Relaxed structures: PtBi2

Biaxial strain was applied to PtBi2 in the (001) plane. Positive strain is tensile. The atoms and the rest of the lattice relaxed, so that the only stress is the imposed one.

PtBi2 (I4/mmm), relaxed in PBE+D3(BJ) (VASP):
{"group": "I4/mmm", "cell": {"a": 3.394, "c": 12.623}, "sites": [["Bi", "4e", 0, 0, 0.3613], ["Pt", "2a", 0, 0, 0]]}

PtBi2 (I4/mmm), -1% biaxial strain in the (001) plane, relaxed in PBE+D3(BJ) (VASP):
{"group": "I4/mmm", "cell": {"a": 3.36, "c": 12.765}, "sites": [["Bi", "4e", 0, 0, 0.3609], ["Pt", "2a", 0, 0, 0]]}

PtBi2 (I4/mmm), +1% biaxial strain in the (001) plane, relaxed in PBE+D3(BJ) (VASP):
{"group": "I4/mmm", "cell": {"a": 3.428, "c": 12.474}, "sites": [["Bi", "4e", 0, 0, 0.3616], ["Pt", "2a", 0, 0, 0]]}

PtBi2 (I4/mmm), +2% biaxial strain in the (001) plane, relaxed in PBE+D3(BJ) (VASP):
{"group": "I4/mmm", "cell": {"a": 3.462, "c": 12.32}, "sites": [["Bi", "4e", 0, 0, 0.362], ["Pt", "2a", 0, 0, 0]]}

PtBi2 (I4/mmm), +2% biaxial strain in the (001) plane, other dimensions held, relaxed in PBE+D3(BJ) (VASP):
{"group": "I4/mmm", "cell": {"a": 3.462, "c": 12.623}, "sites": [["Bi", "4e", 0, 0, 0.3638], ["Pt", "2a", 0, 0, 0]]}
